Relaxed structures: C7H3ClN2O2

A uniaxial stress strained C7H3ClN2O2 along [010]. Positive strain is tensile. The atoms and the rest of the lattice relaxed, so that the only stress is the imposed one.

C7H3ClN2O2 (P-1), relaxed in HSE06+D3 (VASP):
{"group": "P-1", "cell": {"a": 7.204, "b": 7.705, "c": 7.721, "alpha": 110.51, "beta": 106.1, "gamma": 93.1}, "sites": [["C", "2i", 0.0789, 0.069, 0.2909], ["C", "2i", 0.2787, 0.1575, 0.3852], ["C", "2i", 0.3305, 0.6722, 0.4312], ["C", "2i", 0.3605, 0.2038, 0.5848], ["C", "2i", 0.3915, 0.1947, 0.2775], ["C", "2i", 0.4137, 0.7232, 0.6308], ["C", "2i", 0.4466, 0.7086, 0.3263], ["Cl", "2i", 0.0888, 0.5781, 0.3223], ["H", "2i", 0.2764, 0.1735, 0.6704], ["H", "2i", 0.325, 0.7004, 0.7155], ["H", "2i", 0.3273, 0.1572, 0.1222], ["N", "2i", 0.0825, 0.0043, 0.7849], ["N", "2i", 0.3689, 0.6539, 0.1158], ["O", "2i", 0.2929, 0.4902, 0.0177], ["O", "2i", 0.3891, 0.7749, 0.0512]]}

C7H3ClN2O2 (P-1), -1.6% uniaxial strain along [010], relaxed in HSE06+D3 (VASP):
{"group": "P-1", "cell": {"a": 7.265, "b": 7.569, "c": 7.709, "alpha": 109.86, "beta": 106.05, "gamma": 93.92}, "sites": [["C", "2i", 0.0789, 0.0723, 0.2905], ["C", "2i", 0.2786, 0.1592, 0.3858], ["C", "2i", 0.3307, 0.6728, 0.4289], ["C", "2i", 0.3586, 0.2041, 0.585], ["C", "2i", 0.3932, 0.1963, 0.2793], ["C", "2i", 0.4122, 0.7226, 0.6282], ["C", "2i", 0.4484, 0.7094, 0.3251], ["Cl", "2i", 0.0894, 0.5801, 0.3189], ["H", "2i", 0.2733, 0.1736, 0.6699], ["H", "2i", 0.3225, 0.7001, 0.7122], ["H", "2i", 0.3306, 0.1597, 0.1241], ["N", "2i", 0.0827, 0.9996, 0.7862], ["N", "2i", 0.3728, 0.6562, 0.115], ["O", "2i", 0.2922, 0.491, 0.0161], ["O", "2i", 0.399, 0.7796, 0.0514]]}

C7H3ClN2O2 (P-1), -1.6% uniaxial strain along [010], relaxed in rVV10 (our DFT code):
{"group": "P-1", "cell": {"a": 7.173, "b": 7.314, "c": 7.698, "alpha": 109.93, "beta": 105.58, "gamma": 93.73}, "sites": [["C", "2i", 0.0743, 0.0757, 0.2838], ["C", "2i", 0.2769, 0.1611, 0.3823], ["C", "2i", 0.3253, 0.6726, 0.426], ["C", "2i", 0.354, 0.2027, 0.5825], ["C", "2i", 0.3988, 0.2002, 0.2782], ["C", "2i", 0.403, 0.7199, 0.626], ["C", "2i", 0.4493, 0.7112, 0.3243], ["Cl", "2i", 0.0769, 0.5814, 0.3107], ["H", "2i", 0.2638, 0.1708, 0.6657], ["H", "2i", 0.308, 0.6976, 0.7084], ["H", "2i", 0.3387, 0.1656, 0.1227], ["N", "2i", 0.0904, 0.9959, 0.7964], ["N", "2i", 0.3773, 0.6595, 0.1125], ["O", "2i", 0.2886, 0.4885, 0.0096], ["O", "2i", 0.4143, 0.7886, 0.0501]]}

C7H3ClN2O2 (P-1), -1.6% uniaxial strain along [010], relaxed in r2SCAN+D3(BJ) (our DFT code):
{"group": "P-1", "cell": {"a": 7.191, "b": 7.361, "c": 7.679, "alpha": 110.03, "beta": 105.47, "gamma": 93.26}, "sites": [["C", "2i", 0.0793, 0.0775, 0.2875], ["C", "2i", 0.2793, 0.1622, 0.3856], ["C", "2i", 0.3286, 0.6723, 0.4231], ["C", "2i", 0.3551, 0.2019, 0.5845], ["C", "2i", 0.3995, 0.2027, 0.2824], ["C", "2i", 0.4051, 0.7179, 0.6222], ["C", "2i", 0.4511, 0.7124, 0.3224], ["Cl", "2i", 0.0847, 0.5813, 0.3091], ["H", "2i", 0.2662, 0.169, 0.6671], ["H", "2i", 0.311, 0.6939, 0.7035], ["H", "2i", 0.3404, 0.1694, 0.1278], ["N", "2i", 0.0829, 0.9929, 0.7923], ["N", "2i", 0.3815, 0.6633, 0.1121], ["O", "2i", 0.2933, 0.4976, 0.0098], ["O", "2i", 0.421, 0.7896, 0.0523]]}

C7H3ClN2O2 (P-1), -0.8% uniaxial strain along [010], relaxed in HSE06+D3 (VASP):
{"group": "P-1", "cell": {"a": 7.231, "b": 7.63, "c": 7.714, "alpha": 110.1, "beta": 106.09, "gamma": 93.3}, "sites": [["C", "2i", 0.0796, 0.0708, 0.2914], ["C", "2i", 0.2791, 0.1586, 0.3861], ["C", "2i", 0.3306, 0.6726, 0.4296], ["C", "2i", 0.3599, 0.2035, 0.5854], ["C", "2i", 0.3927, 0.1962, 0.2792], ["C", "2i", 0.4129, 0.7224, 0.6289], ["C", "2i", 0.4474, 0.7095, 0.3253], ["Cl", "2i", 0.0893, 0.5795, 0.3204], ["H", "2i", 0.2754, 0.1726, 0.6706], ["H", "2i", 0.3237, 0.6995, 0.7132], ["H", "2i", 0.3294, 0.1597, 0.124], ["N", "2i", 0.0816, 0.0019, 0.785], ["N", "2i", 0.3709, 0.6563, 0.1152], ["O", "2i", 0.2922, 0.4924, 0.0166], ["O", "2i", 0.3945, 0.7788, 0.0513]]}

C7H3ClN2O2 (P-1), -0.8% uniaxial strain along [010], relaxed in rVV10 (our DFT code):
{"group": "P-1", "cell": {"a": 7.124, "b": 7.372, "c": 7.696, "alpha": 110.01, "beta": 105.63, "gamma": 93.04}, "sites": [["C", "2i", 0.0756, 0.0734, 0.2849], ["C", "2i", 0.2781, 0.1603, 0.3827], ["C", "2i", 0.3242, 0.6714, 0.4268], ["C", "2i", 0.356, 0.2026, 0.5831], ["C", "2i", 0.399, 0.2, 0.278], ["C", "2i", 0.4028, 0.7191, 0.6268], ["C", "2i", 0.4474, 0.7104, 0.3244], ["Cl", "2i", 0.0756, 0.579, 0.3121], ["H", "2i", 0.2664, 0.1703, 0.6668], ["H", "2i", 0.3083, 0.6961, 0.7097], ["H", "2i", 0.3382, 0.1651, 0.1224], ["N", "2i", 0.0888, 0.9996, 0.7949], ["N", "2i", 0.3744, 0.6584, 0.1126], ["O", "2i", 0.2897, 0.4883, 0.0107], ["O", "2i", 0.4067, 0.7867, 0.0492]]}

C7H3ClN2O2 (P-1), -0.8% uniaxial strain along [010], relaxed in r2SCAN+D3(BJ) (our DFT code):
{"group": "P-1", "cell": {"a": 7.157, "b": 7.42, "c": 7.683, "alpha": 110.35, "beta": 105.42, "gamma": 92.77}, "sites": [["C", "2i", 0.08, 0.0758, 0.2881], ["C", "2i", 0.28, 0.1614, 0.3858], ["C", "2i", 0.328, 0.672, 0.4239], ["C", "2i", 0.3563, 0.2019, 0.5848], ["C", "2i", 0.3996, 0.2019, 0.282], ["C", "2i", 0.4051, 0.7181, 0.623], ["C", "2i", 0.45, 0.7119, 0.3226], ["Cl", "2i", 0.0839, 0.5802, 0.3104], ["H", "2i", 0.2678, 0.1691, 0.6677], ["H", "2i", 0.3114, 0.6941, 0.7047], ["H", "2i", 0.34, 0.1681, 0.1273], ["N", "2i", 0.082, 0.9954, 0.7914], ["N", "2i", 0.3796, 0.6623, 0.1122], ["O", "2i", 0.2932, 0.4975, 0.0101], ["O", "2i", 0.4167, 0.7876, 0.052]]}

C7H3ClN2O2 (P-1), +0.8% uniaxial strain along [010], relaxed in HSE06+D3 (VASP):
{"group": "P-1", "cell": {"a": 7.155, "b": 7.72, "c": 7.753, "alpha": 110.55, "beta": 92.15, "gamma": 106.28}, "sites": [["C", "2i", 0.0809, 0.2923, 0.0664], ["C", "2i", 0.28, 0.3858, 0.156], ["C", "2i", 0.3302, 0.4322, 0.672], ["C", "2i", 0.3627, 0.5855, 0.2031], ["C", "2i", 0.3914, 0.2772, 0.1934], ["C", "2i", 0.4143, 0.6319, 0.7235], ["C", "2i", 0.4449, 0.3264, 0.7085], ["Cl", "2i", 0.0888, 0.3243, 0.5766], ["H", "2i", 0.2797, 0.6718, 0.1726], ["H", "2i", 0.3265, 0.1218, 0.1555], ["H", "2i", 0.3265, 0.7172, 0.7003], ["N", "2i", 0.08, 0.7827, 0.0078], ["N", "2i", 0.3664, 0.1158, 0.6535], ["O", "2i", 0.293, 0.0189, 0.491], ["O", "2i", 0.3833, 0.0499, 0.7731]]}

C7H3ClN2O2 (P-1), +0.8% uniaxial strain along [010], relaxed in rVV10 (our DFT code):
{"group": "P-1", "cell": {"a": 7.048, "b": 7.492, "c": 7.702, "alpha": 110.53, "beta": 105.69, "gamma": 91.88}, "sites": [["C", "2i", 0.0771, 0.0691, 0.2858], ["C", "2i", 0.2792, 0.1583, 0.3825], ["C", "2i", 0.3234, 0.6705, 0.429], ["C", "2i", 0.3587, 0.2021, 0.5832], ["C", "2i", 0.3983, 0.1982, 0.2764], ["C", "2i", 0.4036, 0.7193, 0.6293], ["C", "2i", 0.4449, 0.7096, 0.3253], ["Cl", "2i", 0.0745, 0.5763, 0.3154], ["H", "2i", 0.2705, 0.1698, 0.6677], ["H", "2i", 0.3103, 0.6956, 0.7131], ["H", "2i", 0.3361, 0.1624, 0.1207], ["N", "2i", 0.0869, 0.0059, 0.7928], ["N", "2i", 0.3702, 0.6565, 0.1132], ["O", "2i", 0.2903, 0.4881, 0.0123], ["O", "2i", 0.3964, 0.7825, 0.0488]]}

C7H3ClN2O2 (P-1), +0.8% uniaxial strain along [010], relaxed in r2SCAN+D3(BJ) (our DFT code):
{"group": "P-1", "cell": {"a": 7.042, "b": 7.541, "c": 7.684, "alpha": 110.53, "beta": 105.25, "gamma": 91.36}, "sites": [["C", "2i", 0.0856, 0.0711, 0.29], ["C", "2i", 0.2848, 0.1596, 0.3866], ["C", "2i", 0.3242, 0.6698, 0.425], ["C", "2i", 0.3614, 0.201, 0.5854], ["C", "2i", 0.4015, 0.7164, 0.6239], ["C", "2i", 0.4035, 0.2015, 0.282], ["C", "2i", 0.4454, 0.7111, 0.323], ["Cl", "2i", 0.0801, 0.5755, 0.3127], ["H", "2i", 0.2735, 0.1674, 0.6688], ["H", "2i", 0.3082, 0.6906, 0.706], ["H", "2i", 0.3436, 0.1674, 0.1276], ["N", "2i", 0.0756, 0.0028, 0.7883], ["N", "2i", 0.3748, 0.6615, 0.113], ["O", "2i", 0.2939, 0.4991, 0.0126], ["O", "2i", 0.4063, 0.7848, 0.0514]]}

C7H3ClN2O2 (P-1), +1.6% uniaxial strain along [010], relaxed in HSE06+D3 (VASP):
{"group": "P-1", "cell": {"a": 7.086, "b": 7.724, "c": 7.817, "alpha": 110.49, "beta": 90.47, "gamma": 107.23}, "sites": [["C", "2i", 0.0816, 0.2947, 0.0614], ["C", "2i", 0.2804, 0.3863, 0.1523], ["C", "2i", 0.3307, 0.4356, 0.6725], ["C", "2i", 0.3663, 0.5871, 0.2035], ["C", "2i", 0.3882, 0.2748, 0.1872], ["C", "2i", 0.4178, 0.6362, 0.7279], ["C", "2i", 0.4419, 0.327, 0.7067], ["Cl", "2i", 0.0895, 0.3295, 0.5745], ["H", "2i", 0.2859, 0.6756, 0.1754], ["H", "2i", 0.3208, 0.1187, 0.1465], ["H", "2i", 0.3328, 0.7234, 0.7057], ["N", "2i", 0.0789, 0.7792, 0.0137], ["N", "2i", 0.3596, 0.1156, 0.6476], ["O", "2i", 0.2952, 0.0234, 0.4854], ["O", "2i", 0.3644, 0.0445, 0.7641]]}

C7H3ClN2O2 (P-1), +1.6% uniaxial strain along [010], relaxed in rVV10 (our DFT code):
{"group": "P-1", "cell": {"a": 7.012, "b": 7.551, "c": 7.705, "alpha": 110.77, "beta": 105.79, "gamma": 91.19}, "sites": [["C", "2i", 0.0777, 0.0669, 0.2863], ["C", "2i", 0.2795, 0.1571, 0.3824], ["C", "2i", 0.3235, 0.6705, 0.4303], ["C", "2i", 0.3599, 0.2018, 0.5832], ["C", "2i", 0.3974, 0.1969, 0.2755], ["C", "2i", 0.4046, 0.7199, 0.6308], ["C", "2i", 0.444, 0.7093, 0.3258], ["Cl", "2i", 0.0746, 0.5755, 0.3174], ["H", "2i", 0.2726, 0.1696, 0.6683], ["H", "2i", 0.3122, 0.6961, 0.715], ["H", "2i", 0.3344, 0.1606, 0.1196], ["N", "2i", 0.0858, 0.009, 0.7917], ["N", "2i", 0.3682, 0.6557, 0.1136], ["O", "2i", 0.2903, 0.4883, 0.0131], ["O", "2i", 0.3914, 0.7805, 0.0485]]}

C7H3ClN2O2 (P-1), +1.6% uniaxial strain along [010], relaxed in r2SCAN+D3(BJ) (our DFT code):
{"group": "P-1", "cell": {"a": 7.005, "b": 7.602, "c": 7.686, "alpha": 110.75, "beta": 105.23, "gamma": 90.78}, "sites": [["C", "2i", 0.0869, 0.0693, 0.291], ["C", "2i", 0.2857, 0.1586, 0.387], ["C", "2i", 0.3238, 0.6696, 0.4257], ["C", "2i", 0.3629, 0.2007, 0.5859], ["C", "2i", 0.4017, 0.7167, 0.6247], ["C", "2i", 0.4036, 0.2005, 0.2818], ["C", "2i", 0.4443, 0.7108, 0.3231], ["Cl", "2i", 0.0799, 0.5746, 0.3141], ["H", "2i", 0.2756, 0.1671, 0.6697], ["H", "2i", 0.3089, 0.6907, 0.7071], ["H", "2i", 0.3433, 0.166, 0.1273], ["N", "2i", 0.0738, 0.0054, 0.7868], ["N", "2i", 0.373, 0.6611, 0.1131], ["O", "2i", 0.2938, 0.4997, 0.0131], ["O", "2i", 0.4022, 0.7832, 0.0511]]}

C7H3ClN2O2 (P-1), +1.6% uniaxial strain along [010], other dimensions held, relaxed in HSE06+D3 (VASP):
{"group": "P-1", "cell": {"a": 7.217, "b": 7.729, "c": 7.815, "alpha": 110.68, "beta": 93.4, "gamma": 105.75}, "sites": [["C", "2i", 0.0799, 0.2917, 0.0678], ["C", "2i", 0.2789, 0.3854, 0.1566], ["C", "2i", 0.3316, 0.4319, 0.6723], ["C", "2i", 0.3604, 0.5847, 0.2033], ["C", "2i", 0.3916, 0.2775, 0.1938], ["C", "2i", 0.4145, 0.6313, 0.7235], ["C", "2i", 0.4474, 0.3268, 0.7089], ["Cl", "2i", 0.0907, 0.3238, 0.5777], ["H", "2i", 0.2764, 0.6705, 0.1731], ["H", "2i", 0.3261, 0.7162, 0.7005], ["H", "2i", 0.3279, 0.1222, 0.1559], ["N", "2i", 0.0809, 0.7836, 0.0056], ["N", "2i", 0.37, 0.1165, 0.6547], ["O", "2i", 0.2937, 0.0182, 0.4929], ["O", "2i", 0.3904, 0.0525, 0.7743]]}

C7H3ClN2O2 (P-1), +1.6% uniaxial strain along [010], other dimensions held, relaxed in rVV10 (our DFT code):
{"group": "P-1", "cell": {"a": 7.097, "b": 7.551, "c": 7.716, "alpha": 110.7, "beta": 105.4, "gamma": 92.81}, "sites": [["C", "2i", 0.076, 0.0712, 0.2855], ["C", "2i", 0.278, 0.1596, 0.3823], ["C", "2i", 0.3247, 0.6705, 0.4287], ["C", "2i", 0.3571, 0.2028, 0.5825], ["C", "2i", 0.3976, 0.1995, 0.2768], ["C", "2i", 0.4043, 0.7186, 0.6287], ["C", "2i", 0.4466, 0.7096, 0.3256], ["Cl", "2i", 0.076, 0.5774, 0.3149], ["H", "2i", 0.2686, 0.1702, 0.6665], ["H", "2i", 0.3109, 0.6951, 0.7121], ["H", "2i", 0.336, 0.1639, 0.1212], ["N", "2i", 0.0882, 0.0031, 0.7928], ["N", "2i", 0.3722, 0.6574, 0.1138], ["O", "2i", 0.2905, 0.4895, 0.0114], ["O", "2i", 0.4005, 0.7835, 0.0511]]}

C7H3ClN2O2 (P-1), +1.6% uniaxial strain along [010], other dimensions held, relaxed in r2SCAN+D3(BJ) (our DFT code):
{"group": "P-1", "cell": {"a": 7.098, "b": 7.6, "c": 7.699, "alpha": 110.74, "beta": 105.25, "gamma": 92.24}, "sites": [["C", "2i", 0.0826, 0.071, 0.288], ["C", "2i", 0.2821, 0.159, 0.3844], ["C", "2i", 0.3266, 0.6705, 0.4269], ["C", "2i", 0.3592, 0.2016, 0.5836], ["C", "2i", 0.4005, 0.1996, 0.2797], ["C", "2i", 0.4044, 0.7183, 0.6261], ["C", "2i", 0.4475, 0.7105, 0.3247], ["Cl", "2i", 0.0825, 0.5766, 0.3143], ["H", "2i", 0.2715, 0.169, 0.6671], ["H", "2i", 0.3114, 0.6936, 0.7083], ["H", "2i", 0.3404, 0.1644, 0.125], ["N", "2i", 0.079, 0.0021, 0.7897], ["N", "2i", 0.376, 0.6596, 0.1144], ["O", "2i", 0.2946, 0.4969, 0.0136], ["O", "2i", 0.4074, 0.7822, 0.0531]]}
